Relaxed structures: LaSF

In LaSF, a fraction x of the S atoms was replaced by Se. Every composition used one cell of 12 atoms with 4 of these sites, and the atoms and the lattice relaxed.

LaSF (P-6m2), relaxed in vdW-DF2 (VASP):
{"group": "P-6m2", "cell": {"a": 4.228, "c": 4.117}, "sites": [["F", "1e", "2/3", "1/3", 0], ["La", "1a", 0, 0, 0], ["S", "1d", "1/3", "2/3", 0.5]]}

LaSF (P-6m2), relaxed in LDA (CP2K):
{"group": "P-6m2", "cell": {"a": 4.084, "c": 3.93}, "sites": [["F", "1e", "2/3", "1/3", 0], ["La", "1a", 0, 0, 0], ["S", "1d", "1/3", "2/3", 0.5]]}

La4SeS3F4 (Fmm2), relaxed in PBEsol (our DFT code):
{"group": "Fmm2", "cell": {"a": 8.031, "b": 8.227, "c": 14.238}, "sites": [["F", "8b", 0.25, 0.25, 0.333], ["F", "8d", 0.2475, 0, 0.0837], ["La", "8b", 0.25, 0.25, 0.001], ["La", "8d", 0.2464, 0, 0.7493], ["S", "4a", 0, 0, 0.9167], ["S", "8c", 0, 0.2493, 0.6664], ["Se", "4a", 0, 0, 0.4166]]}

La4SeS3F4 (Fmm2), relaxed in vdW-DF2 (VASP):
{"group": "Fmm2", "cell": {"a": 8.337, "b": 8.5, "c": 14.7}, "sites": [["F", "8b", 0.25, 0.25, 0.3329], ["F", "8d", 0.2468, 0, 0.0838], ["La", "8b", 0.25, 0.25, 0.0011], ["La", "8d", 0.2454, 0, 0.7493], ["S", "4a", 0, 0, 0.9164], ["S", "8c", 0, 0.2485, 0.6663], ["Se", "4a", 0, 0, 0.4167]]}

La2SeSF2 (Imm2), relaxed in r2SCAN (our DFT code):
{"group": "Imm2", "cell": {"a": 4.16, "b": 8.244, "c": 7.235}, "sites": [["F", "4d", 0, 0.252, 0.3335], ["La", "4d", 0, 0.2537, 0.0008], ["S", "2a", 0, 0, 0.6651], ["Se", "2b", 0, 0.5, 0.6663]]}

La2SeSF2 (Imm2), relaxed in PBEsol (our DFT code):
{"group": "Imm2", "cell": {"a": 4.118, "b": 8.124, "c": 7.162}, "sites": [["F", "4d", 0, 0.248, 0.6665], ["La", "4d", 0, 0.2463, 0.9992], ["S", "2b", 0, 0.5, 0.3347], ["Se", "2a", 0, 0, 0.3339]]}

La2SeSF2 (started in Imm2), relaxed in vdW-DF2 (VASP):
{"group": "Cm", "cell": {"a": 8.541, "b": 8.441, "c": 4.253, "beta": 119.85}, "sites": [["F", "4b", 0.4165, 0.2524, 0.6665], ["La", "4b", 0.2489, 0.2455, 0.999], ["S", "2a", 0.0856, 0, 0.3355], ["Se", "2a", 0.0837, 0.5, 0.3336]]}

La2SeSF2 (Imm2), relaxed in LDA (CP2K):
{"group": "Imm2", "cell": {"a": 4.108, "b": 8.039, "c": 7.133}, "sites": [["F", "4d", 0, 0.2511, 0.6666], ["La", "4d", 0, 0.2534, 0.9994], ["S", "2a", 0, 0, 0.3335], ["Se", "2b", 0, 0.5, 0.3346]]}

La4Se3SF4 (Fmm2), relaxed in PBEsol (our DFT code):
{"group": "Fmm2", "cell": {"a": 8.207, "b": 8.285, "c": 14.339}, "sites": [["F", "8b", 0.25, 0.25, 0.3337], ["F", "8d", 0.2489, 0, 0.083], ["La", "8b", 0.25, 0.25, 0.4993], ["La", "8d", 0.2466, 0, 0.751], ["S", "4a", 0, 0, 0.9162], ["Se", "4a", 0, 0, 0.4164], ["Se", "8c", 0, 0.2493, 0.1667]]}

La4Se3SF4 (Fmm2), relaxed in vdW-DF2 (VASP):
{"group": "Fmm2", "cell": {"a": 8.534, "b": 8.57, "c": 14.831}, "sites": [["F", "8b", 0.25, 0.25, 0.3338], ["F", "8d", 0.2486, 0, 0.0829], ["La", "8b", 0.25, 0.25, 0.4992], ["La", "8d", 0.2462, 0, 0.7511], ["S", "4a", 0, 0, 0.916], ["Se", "4a", 0, 0, 0.4165], ["Se", "8c", 0, 0.2496, 0.1668]]}

LaSeF (P-6m2), relaxed in vdW-DF2 (VASP):
{"group": "P-6m2", "cell": {"a": 4.3, "c": 4.315}, "sites": [["F", "1c", "1/3", "2/3", 0], ["La", "1e", "2/3", "1/3", 0], ["Se", "1b", 0, 0, 0.5]]}

LaSeF (P-6m2), relaxed in LDA (CP2K):
{"group": "P-6m2", "cell": {"a": 4.141, "c": 4.102}, "sites": [["F", "1e", "2/3", "1/3", 0], ["La", "1a", 0, 0, 0], ["Se", "1d", "1/3", "2/3", 0.5]]}
